Relaxed structures: HfZrGe2O8

In HfZrGe2O8, one Ge atom in 4 (site 1 of 2) was replaced by Ga, Nb or Sb. All runs used one cell of 24 atoms, in which the atoms and the lattice relaxed.

Nb substituting for Ge (site 1 of 2) in HfZrGe2O8 (I-4), 1 in 4, spin-polarized, relaxed in PBE (VASP):
24
Lattice="-2.4901 -2.4949 -5.295 2.4901 2.4949 -5.295 4.935 -4.9445 0" pbc="T T T"
O 3.666 -4.078 -9.745
O 1.283 -0.917 -9.673
Nb -0.011 -2.484 -7.867
Ge 4.946 -2.461 -7.939
Zr 2.479 0.011 -7.927
O 4.079 -3.806 -7.075
O 0.903 -1.011 -7.008
O 3.41 -6.195 -6.224
O 1.502 -3.716 -6.224
O 3.348 -1.184 -6.152
O 1.61 1.207 -6.152
Hf 4.947 -4.887 -5.292
Ge -2.455 -2.498 -5.302
Ge 2.432 -2.469 -5.302
Hf 4.946 -0.034 -5.292
O 3.737 -3.339 -4.45
O 1.184 -1.555 -4.378
O 3.94 -0.854 -3.557
O 1.018 0.877 -3.557
O 3.773 -5.809 -3.542
O 1.139 -4.103 -3.542
Zr 4.946 -2.461 -2.684
O 3.323 -3.61 -1.78
O 1.565 -1.461 -1.713

Sb substituting for Ge (site 1 of 2) in HfZrGe2O8 (I-4), 1 in 4, spin-polarized, relaxed in PBE (VASP):
24
Lattice="-2.493 -2.4767 -5.3286 2.493 2.4767 -5.3286 5.0282 -4.9956 0" pbc="T T T"
O 3.775 -4.093 -9.809
O 1.299 -0.953 -9.738
Zr 2.504 -0.011 -7.953
O 4.157 -3.842 -7.128
O 0.921 -0.997 -7.025
O 3.48 -6.205 -6.23
O 1.569 -3.765 -6.23
O 3.385 -1.212 -6.177
O 1.622 1.191 -6.177
Hf 5.005 -4.926 -5.342
Ge -2.45 -2.48 -5.317
Ge 2.471 -2.494 -5.317
Hf 5.03 -0.091 -5.342
O 3.767 -3.401 -4.48
O 1.215 -1.544 -4.409
O 4.068 -0.943 -3.608
O 0.939 0.922 -3.608
O 3.866 -5.871 -3.545
O 1.183 -4.099 -3.545
Ge 2.525 -4.985 -2.701
Zr 5.018 -2.508 -2.678
Sb 2.504 -0.011 -2.708
O 3.385 -3.652 -1.799
O 1.593 -1.501 -1.696
